Relaxed structures: MoP

A uniaxial stress strained MoP along [11-20]. Positive strain is tensile. The atoms and the rest of the lattice relaxed, so that the only stress is the imposed one.

MoP (P-6m2), -2% uniaxial strain along [11-20], relaxed in PBEsol:
{"group": "Amm2", "cell": {"a": 3.186, "b": 3.144, "c": 5.586}, "sites": [["Mo", "2a", 0, 0, 0.9987], ["P", "2b", 0.5, 0, 0.6679]]}

MoP (P-6m2), -3% uniaxial strain along [11-20], relaxed in PBEsol:
{"group": "Amm2", "cell": {"a": 3.193, "b": 3.111, "c": 5.601}, "sites": [["Mo", "2a", 0, 0, 0.9981], ["P", "2b", 0.5, 0, 0.6685]]}

MoP (P-6m2), -3% uniaxial strain along [11-20], other dimensions held, relaxed in PBEsol:
{"group": "Amm2", "cell": {"a": 3.171, "b": 3.111, "c": 5.556}, "sites": [["Mo", "2a", 0, 0, 0.9984], ["P", "2b", 0.5, 0, 0.6682]]}
